Relaxed structures: Mo4S3Se4Te

One point defect at a time was put into Mo4S3Se4Te: S vacancy (site 1 of 3); Mo-on-S antisite (site 1 of 3); Se-on-Mo antisite (site 3 of 4). The perfect cell has 36 atoms. Its lattice was held, and the atoms relaxed.

A neutral S vacancy (site 1 of 3) in Mo4S3Se4Te (P3m1), 36-atom cell, relaxed in rev-vdW-DF2 (VASP):
{"group": "P31m", "cell": {"a": 5.679, "c": 25.796}, "sites": [["Mo", "1a", 0, 0, 0.3696], ["Mo", "1a", 0, 0, 0.8827], ["Mo", "2b", "1/3", "2/3", 0.3695], ["Mo", "2b", "1/3", "2/3", 0.8826], ["Mo", "3c", 0, 0.6558, 0.1151], ["Mo", "3c", 0, 0.6667, 0.6388], ["S", "1a", 0, 0, 0.697], ["S", "2b", "1/3", "2/3", 0.0563], ["S", "2b", "1/3", "2/3", 0.697], ["S", "3c", 0, 0.6665, 0.9414], ["Se", "1a", 0, 0, 0.1763], ["Se", "2b", "1/3", "2/3", 0.182], ["Se", "3c", 0, 0.6665, 0.4348], ["Se", "3c", 0, 0.6669, 0.8167], ["Se", "3c", 0, 0.6672, 0.3041], ["Te", "1a", 0, 0, 0.5635], ["Te", "2b", "1/3", "2/3", 0.5635]]}

A neutral Mo-on-S antisite (site 1 of 3) in Mo4S3Se4Te (P3m1), 36-atom cell, spin-polarized, relaxed in rev-vdW-DF2 (VASP):
{"group": "P31m", "cell": {"a": 5.679, "c": 25.796}, "sites": [["Mo", "1a", 0, 0, 0.0185], ["Mo", "1a", 0, 0, 0.3663], ["Mo", "1a", 0, 0, 0.8943], ["Mo", "2b", "1/3", "2/3", 0.3662], ["Mo", "2b", "1/3", "2/3", 0.8932], ["Mo", "3c", 0, 0.6667, 0.6432], ["Mo", "3c", 0, 0.6746, 0.1049], ["S", "1a", 0, 0, 0.7015], ["S", "2b", "1/3", "2/3", 0.0492], ["S", "2b", "1/3", "2/3", 0.7016], ["S", "3c", 0, 0.6673, 0.9533], ["Se", "1a", 0, 0, 0.1704], ["Se", "2b", "1/3", "2/3", 0.1711], ["Se", "3c", 0, 0.6666, 0.4316], ["Se", "3c", 0, 0.6668, 0.3006], ["Se", "3c", 0, 0.6684, 0.8274], ["Te", "1a", 0, 0, 0.5677], ["Te", "2b", "1/3", "2/3", 0.5677]]}

A neutral Se-on-Mo antisite (site 3 of 4) in Mo4S3Se4Te (P3m1), 36-atom cell, relaxed in rev-vdW-DF2 (VASP):
36
Lattice="0 5.6795 0 -4.9186 -2.8397 0 0 0 25.7963" pbc="T T T"
S -3.284 0.004 1.456
S -0.007 0.001 1.453
S -1.648 2.837 1.456
Mo -3.286 -1.892 2.974
Mo -1.646 0.947 2.976
Mo -0.007 3.787 2.974
Se -3.287 0.001 4.671
Se -0.006 0.001 4.671
Se -1.647 2.841 4.671
Se -3.294 -1.888 7.841
Se -1.654 0.952 7.841
Se -0.015 3.792 7.841
Mo -3.294 0.006 9.528
Mo -0.015 0.006 9.528
Mo -1.654 2.845 9.528
Se -3.294 -1.888 11.214
Se -1.655 0.952 11.214
Se -0.015 3.792 11.214
Te -3.299 0.009 14.533
Te -0.02 0.008 14.532
Te -1.659 2.848 14.533
Mo -3.3 -1.885 16.475
Mo -1.66 0.955 16.476
Mo -0.02 3.795 16.475
S -3.299 0.009 17.976
S -0.02 0.009 17.98
S -1.66 2.848 17.976
Se -3.192 -1.745 21.006
Se -1.771 1.02 20.989
Se -0.088 3.633 21.006
Mo -3.297 0.073 22.778
Se -4.413 2.545 22.759
Mo -1.715 2.814 22.778
S -3.178 -1.726 24.345
S -1.739 1.001 24.273
S -0.097 3.61 24.345
